Magnetic moments of V5Fe5Si6 (Amm2)

The starting structure is Materials Project mp-1216470.

VASP relaxed the atoms and the lattice in PBE, with PBE PAW potentials (Si, V_pv, Fe_pv), a 520 eV cutoff, Gaussian smearing of 0.1 eV and 6×5×5 k-points along the computed cell's own vectors. The spins are collinear and spin–orbit coupling is left out, so no moment has an orbital part. An atom's moment is the part within a sphere round it, so the atoms' moments needn't add up to the cell's. In a test, such moments on V to Ni lay typically 0.2 to 0.4 μB from measured ordered moments. In a test, a search of spin orders like the one below ended with antiparallel spins for three in four known antiferromagnets, and with parallel ones for seven in eight ferromagnets.

Computing times, on virtual CPUs of a shared server
Method | k-points | Work | Runs | Total CPU time
PBE (VASP) | 6×5×5 | 1 cell of 16 atoms, relaxed | 6 | 5.3 h
A total includes any relaxation, mostly from another method's geometry, and further runs for band edges, spin states, other properties or references, whose cells and meshes can differ.

The PBE formation energy is against the pure elements, each relaxed by the same method, and has no fitted corrections. In a test on known compounds, such values lay typically 0.05 eV per atom from measured enthalpies, and over 0.18 in one case of ten. It doesn't show whether the crystal is stable against other compounds.

The crystal is orthorhombic, Amm2 (No. 38), with a = 4.718 Å, b = 11.754 Å, c = 6.942 Å. These and the sites are of the conventional cell, and the computed one has 16 atoms.

Element | Site | Position | Spin moment in PBE (μB)
Si | 2a | 0, 0, 0.5818 | −0.03
Si | 4d | 0, 0.1974, 0.2055 | −0.02
Si | 2b | 1/2, 0, 0.4108 | −0.02
Si | 4e | 1/2, 0.2943, 0.2963 | −0.03
V | 4d | 0, 0.3900, 0.3804 | 0.04
V | 2b | 1/2, 0, 0.7632 | 0.08
V | 4e | 1/2, 0.1070, 0.1110 | 0.00
Fe | 8f | 0.2501, 0.3305, 0.0041 | 1.20
Fe | 2a | 0, 0, 0.2416 | 1.28

Net spin moment of the 16-atom cell: PBE gives 5.93 μB
Formation energy: PBE gives −0.476 eV/atom
Volume: PBE gives 12.03 Å³ per atom

In PBE the state given has parallel spins, and no gap or one of under 0.1 eV. Its spins started with sizes of 2.5 μB on V and 3 μB on Fe. The crystal was first relaxed from a start with parallel spins, and two other patterns of signs were then tried at that geometry. The first state is the one given. The nearest other had antiparallel spins that don't cancel, with a net moment of 1.60 μB for this cell, and lay 5 meV per atom of Fe above it. So small a difference leaves the true order open. The relaxation kept the symmetry of the atoms and their starting spins. Any distortions of under 0.02 Å were then averaged out.